Relaxed structures: SrCuZn2Ga

Films of SrCuZn2Ga were cut with (010) or (100) faces. Each has the bulk's composition, and bare surfaces. Indices refer to the conventional cell of the ordered crystal (Imm2). On the tetragonal axes of the simpler crystal in which Cu and Zn aren't told apart, (010) is of the type {100} and (100) is of the type {100}. The in-plane lattice was held at the bulk's, and all atoms relaxed.

SrCuZn2Ga (Imm2), relaxed in PBEsol:
{"group": "Imm2", "cell": {"a": 4.246, "b": 4.268, "c": 10.447}, "sites": [["Cu", "2a", 0, 0, 0.6239], ["Ga", "2b", 0, 0.5, 0.2442], ["Sr", "2a", 0, 0, 0.9998], ["Zn", "2a", 0, 0, 0.3856], ["Zn", "2b", 0, 0.5, 0.7459]]}

SrCuZn2Ga (Imm2), relaxed in r2SCAN+D3(BJ)-ATM:
{"group": "Imm2", "cell": {"a": 4.272, "b": 4.29, "c": 10.426}, "sites": [["Cu", "2a", 0, 0, 0.6251], ["Ga", "2b", 0, 0.5, 0.2445], ["Sr", "2a", 0, 0, 0.9997], ["Zn", "2a", 0, 0, 0.384], ["Zn", "2b", 0, 0.5, 0.7461]]}

The (010) surface of SrCuZn2Ga (Imm2), 8.5 Å film, relaxed in r2SCAN:
20
Lattice="10.4577 0 0 0 4.2991 0 0 0 19.4021" pbc="T T F"
Zn 1.16 2.15 6.473
Sr 5.27 2.15 6.469
Zn 2.603 0 6.634
Ga 7.932 0 6.58
Cu 9.142 2.15 6.552
Sr 0.025 0 8.629
Cu 3.969 0 8.631
Zn 6.401 0 8.638
Ga 2.696 2.15 8.713
Zn 7.874 2.15 8.666
Zn 2.646 0 10.736
Ga 7.925 0 10.689
Zn 1.172 2.15 10.764
Sr 5.254 2.15 10.773
Cu 9.198 2.15 10.771
Cu 3.913 0 12.85
Ga 2.703 2.15 12.822
Zn 7.831 2.15 12.768
Sr 0.041 0 12.933
Zn 6.389 0 12.929

The (010) surface of SrCuZn2Ga (Imm2), 8.5 Å film, relaxed in PBEsol:
20
Lattice="10.4467 0 0 0 4.2464 0 0 0 19.4021" pbc="T T F"
Zn 1.139 2.123 6.493
Sr 5.272 2.123 6.525
Ga 7.923 0 6.618
Cu 9.137 2.123 6.59
Zn 2.592 0 6.672
Sr 0.019 0 8.633
Cu 3.987 0 8.638
Zn 6.391 0 8.661
Ga 2.701 2.123 8.712
Zn 7.862 2.123 8.693
Zn 2.638 0 10.709
Ga 7.924 0 10.69
Zn 1.167 2.123 10.741
Sr 5.242 2.123 10.769
Cu 9.21 2.123 10.764
Zn 7.815 2.123 12.73
Cu 3.913 0 12.813
Ga 2.7 2.123 12.784
Sr 0.049 0 12.877
Zn 6.362 0 12.909

The (100) surface of SrCuZn2Ga (Imm2), 8.5 Å film, relaxed in r2SCAN:
20
Lattice="4.319 0 0 0 10.4577 0 0 0 19.3694" pbc="T T F"
Zn 2.159 1.141 6.456
Sr 2.159 5.29 6.48
Ga 0 2.626 6.61
Zn 0 7.94 6.586
Cu 2.159 9.123 6.658
Zn 2.159 2.682 8.574
Cu 0 4.01 8.564
Sr 0 10.421 8.611
Zn 0 6.424 8.663
Ga 2.159 7.874 8.798
Ga 0 2.645 10.572
Zn 2.159 1.195 10.707
Sr 2.159 5.192 10.758
Zn 0 7.911 10.796
Cu 2.159 9.239 10.806
Cu 0 3.894 12.711
Zn 2.159 2.711 12.783
Ga 2.159 7.855 12.76
Sr 0 0.061 12.89
Zn 0 6.37 12.914

The (100) surface of SrCuZn2Ga (Imm2), 8.5 Å film, relaxed in PBEsol:
20
Lattice="4.2682 0 0 0 10.4467 0 0 0 19.3694" pbc="T T F"
Zn 2.134 1.137 6.487
Sr 2.134 5.284 6.541
Ga 0 2.624 6.648
Zn 0 7.926 6.646
Cu 2.134 9.131 6.681
Zn 2.134 2.679 8.588
Cu 0 4.016 8.586
Sr 0 10.407 8.616
Zn 0 6.407 8.689
Ga 2.134 7.859 8.798
Ga 0 2.636 10.571
Zn 2.134 1.184 10.68
Sr 2.134 5.184 10.754
Zn 0 7.902 10.782
Cu 2.134 9.24 10.783
Zn 2.134 2.702 12.724
Cu 0 3.907 12.689
Ga 2.134 7.847 12.722
Sr 0 0.06 12.828
Zn 0 6.361 12.883

The (100) surface of SrCuZn2Ga (Imm2), 8.5 Å film, relaxed in r2SCAN+D3(BJ)-ATM:
20
Lattice="4.2895 0 0 0 10.4271 0 0 0 19.3694" pbc="T T F"
Zn 2.145 1.144 6.457
Sr 2.145 5.27 6.479
Ga 0 2.621 6.615
Zn 0 7.911 6.597
Cu 2.145 9.103 6.659
Zn 2.145 2.672 8.582
Cu 0 3.998 8.572
Sr 0 10.392 8.614
Zn 0 6.402 8.665
Ga 2.145 7.848 8.794
Ga 0 2.634 10.576
Zn 2.145 1.189 10.704
Sr 2.145 5.178 10.756
Zn 0 7.885 10.787
Cu 2.145 9.212 10.797
Cu 0 3.89 12.71
Zn 2.145 2.698 12.772
Ga 2.145 7.834 12.754
Sr 0 0.057 12.89
Zn 0 6.357 12.913
